Relaxed structures: LaPb2NbO6

In LaPb2NbO6, every Pb atom was replaced by Sr, Sn or Ba. Each began in the structure of LaPb2NbO6, and the atoms and the lattice relaxed within its symmetry.

LaPb2NbO6 (P4/mmm), unstable to distortion according to a learned potential, relaxed in r2SCAN (VASP):
{"group": "P4/mmm", "cell": {"a": 4.345, "c": 8.591}, "sites": [["La", "1b", 0, 0, 0.5], ["Nb", "1a", 0, 0, 0], ["O", "2e", 0, 0.5, 0.5], ["O", "2f", 0, 0.5, 0], ["O", "2g", 0, 0, 0.2196], ["Pb", "2h", 0.5, 0.5, 0.2601]]}

LaPb2NbO6 (P4/mmm), unstable to distortion according to a learned potential, relaxed in PBE (VASP):
{"group": "P4/mmm", "cell": {"a": 4.375, "c": 8.645}, "sites": [["La", "1b", 0, 0, 0.5], ["Nb", "1a", 0, 0, 0], ["O", "2e", 0, 0.5, 0.5], ["O", "2f", 0, 0.5, 0], ["O", "2g", 0, 0, 0.2194], ["Pb", "2h", 0.5, 0.5, 0.2586]]}

LaPb2NbO6 (P4/mmm), unstable to distortion according to a learned potential, relaxed in PBEsol (CP2K):
{"group": "P4/mmm", "cell": {"a": 4.353, "c": 8.585}, "sites": [["La", "1b", 0, 0, 0.5], ["Nb", "1a", 0, 0, 0], ["O", "2e", 0, 0.5, 0.5], ["O", "2f", 0, 0.5, 0], ["O", "2g", 0, 0, 0.2199], ["Pb", "2h", 0.5, 0.5, 0.2567]]}

LaSr2NbO6 (P4/mmm), unstable to distortion according to a learned potential, relaxed in r2SCAN (VASP):
{"group": "P4/mmm", "cell": {"a": 4.327, "c": 8.62}, "sites": [["La", "1b", 0, 0, 0.5], ["Nb", "1a", 0, 0, 0], ["O", "2e", 0, 0.5, 0.5], ["O", "2f", 0, 0.5, 0], ["O", "2g", 0, 0, 0.219], ["Sr", "2h", 0.5, 0.5, 0.253]]}

LaSn2NbO6 (P4/mmm), unstable to distortion according to a learned potential, relaxed in r2SCAN (VASP):
{"group": "P4/mmm", "cell": {"a": 4.343, "c": 8.556}, "sites": [["La", "1b", 0, 0, 0.5], ["Nb", "1a", 0, 0, 0], ["O", "2e", 0, 0.5, 0.5], ["O", "2f", 0, 0.5, 0], ["O", "2g", 0, 0, 0.2203], ["Sn", "2h", 0.5, 0.5, 0.2654]]}

LaSn2NbO6 (P4/mmm), unstable to distortion according to a learned potential, relaxed in PBE (VASP):
{"group": "P4/mmm", "cell": {"a": 4.362, "c": 8.612}, "sites": [["La", "1b", 0, 0, 0.5], ["Nb", "1a", 0, 0, 0], ["O", "2e", 0, 0.5, 0.5], ["O", "2f", 0, 0.5, 0], ["O", "2g", 0, 0, 0.2201], ["Sn", "2h", 0.5, 0.5, 0.2595]]}

LaSn2NbO6 (P4/mmm), unstable to distortion according to a learned potential, relaxed in PBEsol (CP2K):
{"group": "P4/mmm", "cell": {"a": 4.339, "c": 8.562}, "sites": [["La", "1b", 0, 0, 0.5], ["Nb", "1a", 0, 0, 0], ["O", "2e", 0, 0.5, 0.5], ["O", "2f", 0, 0.5, 0], ["O", "2g", 0, 0, 0.2204], ["Sn", "2h", 0.5, 0.5, 0.2568]]}

LaBa2NbO6 (P4/mmm), unstable to distortion according to a learned potential, relaxed in r2SCAN (VASP):
{"group": "P4/mmm", "cell": {"a": 4.372, "c": 8.742}, "sites": [["Ba", "2h", 0.5, 0.5, 0.2515], ["La", "1b", 0, 0, 0.5], ["Nb", "1a", 0, 0, 0], ["O", "2e", 0, 0.5, 0.5], ["O", "2f", 0, 0.5, 0], ["O", "2g", 0, 0, 0.2166]]}

LaSn2NbO6 (P4/mmm), held on the lattice of LaPb2NbO6, relaxed in r2SCAN (VASP):
{"group": "P4/mmm", "cell": {"a": 4.345, "c": 8.591}, "sites": [["La", "1b", 0, 0, 0.5], ["Nb", "1a", 0, 0, 0], ["O", "2e", 0, 0.5, 0.5], ["O", "2f", 0, 0.5, 0], ["O", "2g", 0, 0, 0.2199], ["Sn", "2h", 0.5, 0.5, 0.2654]]}

LaSn2NbO6 (P4/mmm), held on the lattice of LaPb2NbO6, relaxed in PBE (VASP):
{"group": "P4/mmm", "cell": {"a": 4.375, "c": 8.645}, "sites": [["La", "1b", 0, 0, 0.5], ["Nb", "1a", 0, 0, 0], ["O", "2e", 0, 0.5, 0.5], ["O", "2f", 0, 0.5, 0], ["O", "2g", 0, 0, 0.2196], ["Sn", "2h", 0.5, 0.5, 0.2592]]}
